Sn2Pb3Si3 (Cmm2)

This crystal was modelled from Sn2Ge3Si3 (Cmm2; itself made from Si by substitution) by replacing Ge by Pb.

How was it computed?
The geometry is from PBEsol (our DFT code, 420 eV cutoff) under symmetry constraints. Values from the hybrid HSE06 (our DFT code) and the machine-learned potential PET-MAD-S 1.6 follow a separate relaxation.

Computing times, on virtual CPUs of a shared AMD EPYC server
Method | k-points | One run
PBEsol (our DFT code) | 7×7×7 | 87 s on 1 CPU
r2SCAN (our DFT code) | 7×7×7 | 68 s on 1 CPU
HSE06 (our DFT code) | 6×6×6 | 61 s on 8 CPUs
PET-MAD-S 1.6 | n/a | under 1 s on 1 CPU
One run is the wall time to compute the 8-atom cell from scratch, at fixed geometry with those k-points, plus any analysis of its bands, orbitals and charges, which differs between methods.

HSE06 tends to make a metal's bands too wide and its moments too large, so a GGA is often nearer to measurement. The density of states is a broadened average over interpolated bands, and can be 20% or more from the value at the Fermi level itself.

Where are the atoms?
{"space_group": "Cmm2 (No. 35)", "abc_angstrom": [8.709, 8.842, 6.354], "angles": [90, 90, 90], "sites": [["Si", "4d", 0.2332, 0, 0.7422], ["Si", "2a", 0, 0, 0.5322], ["Pb", "2b", 0, 0.5, 0.5249], ["Pb", "4e", 0, 0.2337, 0.2609], ["Sn", "4c", 0.25, 0.25, 0.9684]]}

What does the calculation predict?
Property | PBEsol | HSE06 | PET-MAD-S 1.6
Formation energy (eV/atom) | 0.319 | 0.316 | 0.288
Volume per atom (Å³) | 30.58 | 30.68 | 31.06
Bulk modulus (GPa) | n/a | 48 | 47
Density of states at E_F (states/eV per atom) | 0.17 | 0.06 | n/a
Shear modulus (GPa) | n/a | 27 | 20
Debye temperature from elasticity (K) | n/a | 216 | 187

It has no band gap in PBEsol, and the states at the Fermi level are mainly Pb p, Sn p and Si p. It has none in HSE06 either.

What is known of its stability?
At 0 K, PBEsol finds a vibration that is very soft or unstable, though local-orbital LDA in the program CP2K finds no imaginary vibration at the zone centre. In PBEsol it is unstable against its elements.